Trigonal HfTi2In3 from first principles

HfTi2In3 was modelled from HfTi2Zn3 (P-3m1) by replacing Zn by In.

Method
r2SCAN: meta-GGA DFT (our DFT code), gave the structure
HSE06: hybrid DFT (our DFT code), at the r2SCAN geometry
PBEsol: plane-wave DFT (our DFT code), relaxed for itself
PBEsol+SOC: plane-wave DFT (VASP), at the r2SCAN geometry

Computing times, on virtual CPUs of a shared AMD EPYC server
Method | k-points | One run
r2SCAN (our DFT code) | 9×9×6 | 64 s on 1 CPU
r2SCAN (VASP) | 9×9×6 | not given
PBEsol (our DFT code) | 9×9×6 | 38 s on 1 CPU
PBEsol+SOC (VASP) | 9×9×6 | not given
MS-B86bl (VASP) | 9×9×6 | not given
r2SCAN+D3(BJ) (our DFT code) | 9×9×6 | 35 s on 1 CPU
HSE06 (our DFT code) | 7×7×5 | 1.7 min on 4 CPUs
PBEsol+DMFT (w2dynamics) | 10×10×8 | not given
One run is the wall time to compute the 6-atom cell from scratch, at fixed geometry with those k-points, plus any analysis of its bands, orbitals and charges, which differs between methods. DMFT's k-points and times are for primitive cells, which can have fewer atoms, and one run covers its bands and all the iterations of its loop.

HSE06 tends to make a metal's bands too wide and its moments too large, so a GGA is often nearer to measurement. The density of states is a broadened average over interpolated bands, and can be 20% or more from the value at the Fermi level itself.

Structure
The crystal is trigonal (P-3m1). Its primitive cell in POSCAR format:
HfTi2In3
1.0
4.8534 0 0
-2.4267 4.2031 0
0 0 5.9256
Ti In Hf
2 3 1
Direct
0.3333 0.6667 0.246
0.6667 0.3333 0.754
0 0 0.5
0.3333 0.6667 0.7692
0.6667 0.3333 0.2308
0 0 0

Properties
Formation energy (eV/atom): r2SCAN gives −0.094, PBEsol gives −0.071
Volume per atom (Å³): r2SCAN gives 20.15, PBEsol gives 19.67
Bulk modulus (GPa): PBEsol gives 98
Density of states at E_F (states/eV per atom): r2SCAN gives 0.79, HSE06 gives 0.60, PBEsol gives 0.87, PBEsol+SOC gives 0.93
Shear modulus (GPa): PBEsol gives 31
Debye temperature from elasticity (K): PBEsol gives 235
Highest phonon at Γ (cm⁻¹): PBEsol gives 214

It has no band gap in r2SCAN, and the states at the Fermi level are mainly Ti d. It has none in HSE06 either. Dynamical mean-field theory (PBEsol+DMFT in w2dynamics; U = 3.7 eV and J = 0.57 eV on Ti d) describes the paramagnet at 600 K. Such results depend on U and J. The paramagnet is a Fermi liquid. It has a mass enhancement of 1.3 and no large unscreened d moment.

Stability
At 0 K, PBEsol finds no imaginary vibration at the zone centre.